Relaxed structures: Ti3CN2

In Ti3CN2, one N atom in 12 (site 3 of 3) was replaced by F or As. All runs used one cell of 36 atoms, in which the atoms and the lattice relaxed.

Ti3CN2 (P-1), relaxed in r2SCAN:
{"group": "P-1", "cell": {"a": 4.259, "b": 5.223, "c": 6.029, "alpha": 106.83, "beta": 90.0, "gamma": 114.05}, "sites": [["C", "2i", 0.3326, 0.6653, 0.1673], ["N", "1a", 0, 0, 0], ["N", "1b", 0, 0, 0.5], ["N", "2i", 0.3331, 0.6662, 0.6652], ["Ti", "1d", 0.5, 0, 0], ["Ti", "1f", 0.5, 0, 0.5], ["Ti", "2i", 0.167, 0.3339, 0.8342], ["Ti", "2i", 0.1693, 0.3385, 0.3323]]}

Ti3CN2 (P-1), relaxed in PBEsol:
{"group": "P-1", "cell": {"a": 4.23, "b": 5.186, "c": 5.986, "alpha": 106.81, "beta": 90.01, "gamma": 114.06}, "sites": [["C", "2i", 0.3327, 0.6654, 0.1671], ["N", "1a", 0, 0, 0], ["N", "1b", 0, 0, 0.5], ["N", "2i", 0.3332, 0.6664, 0.6655], ["Ti", "1d", 0.5, 0, 0], ["Ti", "1f", 0.5, 0, 0.5], ["Ti", "2i", 0.1667, 0.3333, 0.8334], ["Ti", "2i", 0.1684, 0.3367, 0.3325]]}

F substituting for N (site 3 of 3) in Ti3CN2 (P-1), 1 in 12, relaxed in r2SCAN:
36
Lattice="2.8735 -2.1381 5.7365 -1.9171 4.2841 5.7401 -4.7872 -6.4196 -0.003" pbc="T T T"
F 0 0 0
C -1.91 -2.128 0.948
N -3.838 -4.291 1.899
Ti -3.73 -6.388 2.059
N -0.955 0 2.839
N -0.957 -4.279 2.867
Ti -0.992 -2.142 2.861
Ti -0.959 2.142 2.87
N -2.845 -6.439 3.84
Ti -2.89 -4.297 3.825
N -2.86 -2.13 3.812
Ti -2.892 0.046 3.828
Ti -4.625 -2.142 4.698
C -4.796 -4.264 4.776
Ti 0.043 -4.257 4.794
C 0.027 -2.138 4.782
Ti 0.023 -0.012 4.797
Ti -1.928 -6.243 5.706
N -1.91 -4.26 5.738
Ti -1.915 -2.137 5.737
N -1.92 -0.013 5.736
Ti -1.902 1.97 5.768
Ti -3.854 -4.261 6.677
C -3.858 -2.136 6.691
Ti -3.874 -0.016 6.68
C 0.965 -0.01 6.697
Ti 0.794 -2.132 6.776
Ti -0.939 -4.32 7.646
Ti -0.941 0.024 7.649
N -0.986 2.166 7.634
N -0.971 -2.144 7.662
N -2.876 -4.274 8.634
Ti -2.839 -2.132 8.613
Ti -0.101 2.115 9.415
N 0.007 0.018 9.575
C -1.921 -2.146 10.525

F substituting for N (site 3 of 3) in Ti3CN2 (P-1), 1 in 12, relaxed in PBEsol:
36
Lattice="2.8526 -2.1228 5.6961 -1.9037 4.255 5.7006 -4.7526 -6.3751 -0.0034" pbc="T T T"
F 0 0 0
C -1.896 -2.113 0.94
N -3.811 -4.261 1.885
Ti -3.711 -6.347 2.043
N -0.95 -4.249 2.846
Ti -0.981 -2.126 2.841
N -0.948 0 2.821
Ti -0.952 2.128 2.85
N -2.825 -6.393 3.815
Ti -2.864 -4.264 3.797
N -2.838 -2.115 3.785
Ti -2.863 0.042 3.801
C -4.761 -4.234 4.743
Ti -4.597 -2.125 4.664
C 0.026 -2.123 4.749
Ti 0.037 -4.229 4.755
Ti 0.019 -0.011 4.758
Ti -1.913 -6.203 5.67
N -1.897 -4.228 5.696
Ti -1.902 -2.121 5.697
N -1.907 -0.015 5.697
Ti -1.89 1.961 5.723
Ti -3.822 -4.232 6.635
C -3.829 -2.12 6.644
Ti -3.841 -0.014 6.639
Ti 0.793 -2.117 6.729
C 0.957 -0.008 6.651
Ti -0.941 -4.285 7.593
N -0.966 -2.128 7.608
Ti -0.94 0.021 7.597
N -0.979 2.15 7.578
N -2.856 -4.243 8.572
Ti -2.823 -2.117 8.552
Ti -0.093 2.104 9.35
N 0.007 0.019 9.508
C -1.908 -2.129 10.453

As substituting for N (site 3 of 3) in Ti3CN2 (P-1), 1 in 12, relaxed in r2SCAN:
36
Lattice="2.9035 -2.1575 5.7988 -1.9311 4.3226 5.7994 -4.8336 -6.4794 -0.0053" pbc="T T T"
As 0 0 0
C -1.956 -2.178 0.968
N -3.852 -4.301 1.959
Ti -3.745 -6.43 2.094
N -0.965 -4.318 2.897
Ti -0.995 -2.165 2.899
N -0.978 0.004 2.919
Ti -0.966 2.161 2.9
N -2.856 -2.151 3.829
N -2.873 -6.459 3.897
Ti -2.916 -4.313 3.875
Ti -2.926 0.032 3.871
Ti -4.655 -2.155 4.749
C -4.811 -4.332 4.812
Ti 0.018 -4.314 4.832
C -0.001 -2.161 4.818
Ti 0.006 -0.002 4.843
Ti -1.94 -6.282 5.766
N -1.925 -4.261 5.803
Ti -1.931 -2.157 5.796
N -1.936 -0.053 5.79
Ti -1.921 1.968 5.827
Ti -3.867 -4.312 6.749
C -3.86 -2.154 6.775
Ti 0.794 -2.159 6.844
Ti -3.879 -0.001 6.761
C 0.95 0.018 6.781
Ti -0.935 -4.346 7.722
Ti -0.945 -0.002 7.718
N -0.988 2.144 7.696
N -1.005 -2.163 7.763
N -2.883 -4.319 8.673
Ti -2.866 -2.149 8.694
Ti -0.116 2.115 9.499
N -0.009 -0.013 9.634
C -1.905 -2.137 10.625

As substituting for N (site 3 of 3) in Ti3CN2 (P-1), 1 in 12, relaxed in PBEsol:
36
Lattice="2.8806 -2.1414 5.7554 -1.9172 4.2927 5.7575 -4.7958 -6.4326 -0.0058" pbc="T T T"
As 0 0 0
C -1.937 -2.158 0.958
N -3.824 -4.272 1.94
Ti -3.728 -6.388 2.086
N -0.958 -4.287 2.875
Ti -0.982 -2.151 2.873
N -0.968 0.005 2.893
Ti -0.959 2.146 2.879
Ti -2.883 -4.28 3.844
N -2.829 -2.135 3.801
Ti -2.894 0.026 3.843
N -2.848 -6.416 3.876
Ti -4.62 -2.14 4.705
C -4.778 -4.297 4.777
Ti 0.015 -4.28 4.792
C 0.002 -2.144 4.784
Ti 0.004 -0.003 4.805
Ti -1.923 -6.233 5.734
N -1.922 -0.056 5.748
N -1.91 -4.225 5.759
Ti -1.916 -2.141 5.754
Ti -1.909 1.951 5.773
Ti -3.836 -4.278 6.702
C -3.834 -2.137 6.723
Ti -3.847 -0.001 6.715
C 0.945 0.016 6.73
Ti 0.788 -2.141 6.803
N -0.985 2.135 7.631
Ti -0.938 -4.307 7.664
N -1.003 -2.146 7.707
Ti -0.949 -0.001 7.663
N -2.864 -4.286 8.614
Ti -2.85 -2.13 8.634
Ti -0.105 2.107 9.421
N -0.008 -0.01 9.567
C -1.895 -2.123 10.549
